Trigonal In4As from first principles

In4As was derived from In4Bi (P-3m1) by replacing Bi by As.

How was it computed?
The geometry is from PBEsol (GPAW, 550 eV cutoff) under symmetry constraints.

Computing times, on virtual CPUs of a shared Intel Xeon server
Method | k-points | One run
PBEsol (GPAW) | 12×12×3 | 87 s on 2 CPUs
TM (VASP) | 12×12×3 | not given
RPA@r2SCAN (VASP) | n/a | not given
One run is the wall time to compute the 5-atom cell from scratch, at fixed geometry with those k-points, plus any analysis of its bands, orbitals and charges, which differs between methods. The RPA's time for a cell covers about twenty starts of its program, on the primitive cell and several k-meshes, which count as one run.

The density of states is a broadened average over interpolated bands, and can be 20% or more from the value at the Fermi level itself.

What does the calculation predict?
Property | PBEsol
Formation energy (eV/atom) | 0.088
Volume per atom (Å³) | 24.22
Density of states at E_F (states/eV per atom) | 0.45

It has no band gap in PBEsol, and the states at the Fermi level are mainly In p, As p and In s. r2SCAN-L in the program VASP has no result, as it failed a test of convergence. r2SCAN in the program VASP has no result, as its relaxation didn't settle in 14 steps.

What is known of its stability?
In PBEsol it is unstable against its elements. The RPA's numerical error is about 5 meV per atom in a crystal with a clear gap and 15 in one without, or at times three times that, so it doesn't resolve smaller differences. In RPA@r2SCAN (VASP), at the PBEsol geometry and so with some strain energy, this crystal's formation energy from the elements is 0.096 eV/atom.

Where are the atoms?
The crystal is trigonal (P-3m1). Its primitive cell in fractional coordinates:
a, b, c = 3.336, 3.336, 12.565 Å; α, β, γ = 90°, 90°, 120°
In 0.3333 0.6667 0.1795
In 0.6667 0.3333 0.8205
In 0.3333 0.6667 0.6086
In 0.6667 0.3333 0.3914
As 0 0 0